Relaxed structures: Sr4Bi3

The amount of Ge in Sr4Bi3 was varied, by putting it in place of one Bi atom in cells of 28 and 14 atoms. In each cell the atoms and the lattice relaxed.

Sr4Bi3 (I-43d), relaxed in LDA (VASP):
{"group": "I-43d", "cell": {"a": 9.908}, "sites": [["Bi", "12a", 0, 0.25, 0.375], ["Sr", "16c", 0.0737, 0.0737, 0.0737]]}

Ge substituting for Bi in Sr4Bi3 (I-43d), 8.33% Ge, relaxed in LDA (VASP):
{"group": "P-4", "cell": {"a": 9.873, "c": 9.873}, "sites": [["Bi", "1d", 0.5, 0.5, 0.5], ["Bi", "2g", 0, 0.5, 0.7475], ["Bi", "4h", 0.1239, 0.2489, 0.3732], ["Bi", "4h", 0.2486, 0.6269, 0.1243], ["Ge", "1a", 0, 0, 0], ["Sr", "4h", 0.0725, 0.3196, 0.0486], ["Sr", "4h", 0.0742, 0.1751, 0.699], ["Sr", "4h", 0.176, 0.5736, 0.4483], ["Sr", "4h", 0.3229, 0.5741, 0.8012]]}

Ge substituting for Bi in Sr4Bi3 (I-43d), 16.7% Ge, relaxed in LDA (VASP):
{"group": "I-4", "cell": {"a": 9.83, "c": 9.838}, "sites": [["Bi", "2c", 0, 0.5, 0.25], ["Bi", "8g", 0.1251, 0.2499, 0.6258], ["Ge", "2a", 0, 0, 0], ["Sr", "8g", 0.0723, 0.3192, 0.9511], ["Sr", "8g", 0.0748, 0.1753, 0.2999]]}
